Relaxed structures: Na2MnCoAs2

In Na2MnCoAs2, one As atom in 8 was replaced by Al, P or Ga. All runs used one cell of 24 atoms, in which the atoms and the lattice relaxed.

Al substituting for As in Na2MnCoAs2 (P-4m2), 1 in 8, spin-polarized, relaxed in PBEsol (doubtful):
24
Lattice="0 7.8248 0 -7.785 0 0 3.8925 -3.9124 7.0122" pbc="T T T"
Mn -1.946 1.963 0.014
Co -3.881 3.912 0.008
Co -0.012 3.912 0.008
Mn -1.946 5.862 0.014
Al -5.839 0 1.315
As -1.946 0 1.339
As -5.839 3.912 1.346
As -1.946 3.912 1.372
Na -3.889 1.967 2.46
Na -0.003 1.967 2.46
Na -3.889 5.858 2.46
Na -0.003 5.858 2.46
Na -1.946 0 4.55
Na 1.946 0 4.58
Na -1.946 3.912 4.61
Na 1.946 3.912 4.559
As -3.899 -1.952 5.67
As 0.007 -1.952 5.67
As -3.899 1.952 5.67
As 0.007 1.952 5.67
Mn -1.946 -1.912 6.985
Mn -1.946 1.912 6.985
Co 0.037 3.912 6.97
Co 3.855 3.912 6.97

Ga substituting for As in Na2MnCoAs2 (P-4m2), 1 in 8, spin-polarized, relaxed in PBEsol (doubtful):
24
Lattice="0 7.8087 0 -7.7793 0 0 3.8897 -3.9044 6.9903" pbc="T T T"
Mn -1.945 1.962 0.008
Co -3.879 3.904 0.011
Co -0.011 3.904 0.011
Mn -1.945 5.847 0.008
As -1.945 0 1.328
As -5.835 3.904 1.342
Ga -5.835 0 1.362
As -1.945 3.904 1.376
Na -3.901 1.943 2.448
Na 0.011 1.943 2.448
Na -3.901 5.866 2.448
Na 0.011 5.866 2.448
Na -1.945 0 4.545
Na 1.945 0 4.545
Na 1.945 3.904 4.541
Na -1.945 3.904 4.566
As -3.893 -1.947 5.646
As 0.004 -1.947 5.646
As -3.893 1.947 5.646
As 0.004 1.947 5.646
Co 0.024 3.904 6.949
Co 3.866 3.904 6.949
Mn -1.945 -1.937 6.984
Mn -1.945 1.937 6.984
